Relaxed structures: ScAgS2

In ScAgS2, every S atom was replaced by Se or Te. Each began in the structure of ScAgS2, and the atoms and the lattice relaxed within its symmetry.

ScAgS2 (P3m1), relaxed in TPSS (VASP):
{"group": "P3m1", "cell": {"a": 3.786, "c": 6.773}, "sites": [["Ag", "1a", 0, 0, 0.9993], ["S", "1a", 0, 0, 0.6392], ["S", "1c", "2/3", "1/3", 0.2241], ["Sc", "1b", "1/3", "2/3", 0.4417]]}

ScAgSe2 (P3m1), relaxed in r2SCAN (VASP):
{"group": "P3m1", "cell": {"a": 3.955, "c": 7.045}, "sites": [["Ag", "1a", 0, 0, 0.0025], ["Sc", "1b", "1/3", "2/3", 0.4411], ["Se", "1a", 0, 0, 0.6416], ["Se", "1c", "2/3", "1/3", 0.2189]]}

ScAgSe2 (P3m1), relaxed in TPSS (VASP):
{"group": "P3m1", "cell": {"a": 3.959, "c": 7.081}, "sites": [["Ag", "1a", 0, 0, 0.0026], ["Sc", "1b", "1/3", "2/3", 0.4406], ["Se", "1a", 0, 0, 0.6414], ["Se", "1c", "2/3", "1/3", 0.2196]]}

ScAgTe2 (P3m1), relaxed in r2SCAN (VASP):
{"group": "P3m1", "cell": {"a": 4.271, "c": 7.416}, "sites": [["Ag", "1a", 0, 0, 0.0125], ["Sc", "1b", "1/3", "2/3", 0.4378], ["Te", "1a", 0, 0, 0.6473], ["Te", "1c", "2/3", "1/3", 0.2066]]}

ScAgTe2 (P3m1), relaxed in PBEsol (Quantum ESPRESSO):
{"group": "P3m1", "cell": {"a": 4.225, "c": 7.272}, "sites": [["Ag", "1a", 0, 0, 0.0173], ["Sc", "1b", "1/3", "2/3", 0.4353], ["Te", "1a", 0, 0, 0.6475], ["Te", "1c", "2/3", "1/3", 0.2041]]}

ScAgTe2 (P3m1), relaxed in TPSS (VASP):
{"group": "P3m1", "cell": {"a": 4.268, "c": 7.438}, "sites": [["Ag", "1a", 0, 0, 0.0127], ["Sc", "1b", "1/3", "2/3", 0.4371], ["Te", "1a", 0, 0, 0.6472], ["Te", "1c", "2/3", "1/3", 0.2072]]}

ScAgSe2 (P3m1), held on the lattice of ScAgS2, relaxed in r2SCAN (VASP):
{"group": "P3m1", "cell": {"a": 3.784, "c": 6.742}, "sites": [["Ag", "1a", 0, 0, 0.005], ["Sc", "1b", "1/3", "2/3", 0.4389], ["Se", "1a", 0, 0, 0.6464], ["Se", "1c", "2/3", "1/3", 0.214]]}

ScAgSe2 (P3m1), held on the lattice of ScAgS2, relaxed in TPSS (VASP):
{"group": "P3m1", "cell": {"a": 3.786, "c": 6.773}, "sites": [["Ag", "1a", 0, 0, 0.0049], ["Sc", "1b", "1/3", "2/3", 0.4382], ["Se", "1a", 0, 0, 0.6463], ["Se", "1c", "2/3", "1/3", 0.2148]]}
